MnFeGe2 (P6/mmm)

The starting structure is that of FeGe (P6/mmm), with half of the Fe replaced by Mn in one ordered arrangement.

How was it computed?
Quantum ESPRESSO relaxed the cell in LDA, with GBRV 1.5 ultrasoft LDA pseudopotentials, cutoffs of 40 Ry for the orbitals and 320 Ry for the density, and Gaussian smearing of 0.1 eV. That geometry also served for PBE (VASP). A copy was also relaxed with the machine-learned potential PET-OMat-S.

Computing times, on virtual CPUs of a shared server
Method | k-points | One run
LDA (Quantum ESPRESSO) | 7×7×4 | 4 min on 8 CPUs
PBE (VASP) | 7×7×4 | not given
PET-OMat-S | n/a | under 1 s on 1 CPU
One run is the wall time to compute the 12-atom cell from scratch, at fixed geometry with those k-points, plus any analysis of its bands, orbitals and charges, which differs between methods.

The formation energy's elemental references include antiferromagnetic fcc Mn. Bulk MnFeGe2 was computed with parallel spins. At its relaxed geometry under LDA, one antiparallel start ends about 70 meV per magnetic atom higher, and no other order was tried. The k-mesh alone can make changes of about 3% in the density of states, so its trend here is hardly resolved.

What does the calculation predict?
Property | LDA | PET-OMat-S | PBE
Formation energy (eV/atom) | −0.175 | −0.155 | n/a
Spin moment per atom (μB) | 0.65 | n/a | 0.73
Volume per atom (Å³) | 13.63 | 14.75 | n/a
Bulk modulus (GPa) | n/a | 131 | n/a

It has no band gap in LDA, and the states at the Fermi level are mainly Mn d and Fe d.

What is known of its stability?
At 0 K, PET-OMat-S finds no imaginary vibration in a supercell of 48 atoms.

Where are the atoms?
The crystal is hexagonal (P6/mmm). Its primitive cell in extended XYZ format, in Å:
12
Lattice="2.4481 -4.2403 0 2.4481 4.2403 0 0 0 7.8766" pbc="T T T"
Mn 1.224 -2.12 3.938
Mn 2.448 0 3.938
Mn 1.224 2.12 3.938
Fe 1.224 -2.12 0
Fe 2.448 0 0
Fe 1.224 2.12 0
Ge 0 0 0
Ge 2.448 1.413 1.963
Ge 2.448 -1.413 1.963
Ge 0 0 3.938
Ge 2.448 1.413 5.914
Ge 2.448 -1.413 5.914